Computed properties of Ba2SrTi2SnO9 (Cmmm)

Ba2SrTi2SnO9 was modelled from Ba2SrTi3O9 (Cmmm; itself made from BaTiO3 by substitution) by replacing 33.3% of the Ti by Hf in an ordered pattern, then replacing Hf by Sn.

The geometry is from PBE (GPAW, 800 eV cutoff) under symmetry constraints. Single-point runs followed with mBJ (VASP). Values from the machine-learned potential MACE-MPA-0 follow a separate relaxation.

Computing times, on virtual CPUs of a shared server
Method | k-points | One run
PBE (GPAW) | 5×5×6 | 4.1 min on 8 CPUs
mBJ (VASP) | 5×5×6 | not given
MACE-MPA-0 | n/a | under 1 s on 1 CPU
One run is the wall time to compute the 15-atom cell from scratch, at fixed geometry with those k-points, plus any analysis of its bands, orbitals and charges, which differs between methods.

A machine-learned potential finds that this structure, once disturbed, distorts and gains at least 6 meV per atom.

The crystal is orthorhombic (Cmmm). Its primitive cell in fractional coordinates:
a, b, c = 9.042, 9.042, 4.057 Å; α, β, γ = 90°, 90°, 143.01°
O 0 0 0.5
O 0.177 0.3452 0
O 0.3452 0.177 0
O 0.3337 0.6663 0.5
O 0.5 0 0
O 0.6548 0.823 0
O 0.6663 0.3337 0.5
O 0.823 0.6548 0
O 0 0.5 0
Sn 0 0 0
Ti 0.334 0.666 0
Ti 0.666 0.334 0
Sr 0.5 0.5 0.5
Ba 0.8304 0.1696 0.5
Ba 0.1696 0.8304 0.5

Ti has 6 O at 1.96 to 2.03 Å; Sn has 6 O at 2.03 to 2.08 Å.

Property | Method and value
Band gap (eV) | PBE gives 2.31, mBJ gives 3.12
Formation energy (eV/atom) | PBE gives −2.769, MACE-MPA-0 gives −2.931
Volume per atom (Å³) | PBE gives 13.30, MACE-MPA-0 gives 13.29

In PBE the valence edge is mainly O p; the conduction edge is mainly Ti d.

At 0 K, MACE-MPA-0 finds it unstable, with imaginary vibration at the zone centre (down to 235i cm⁻¹).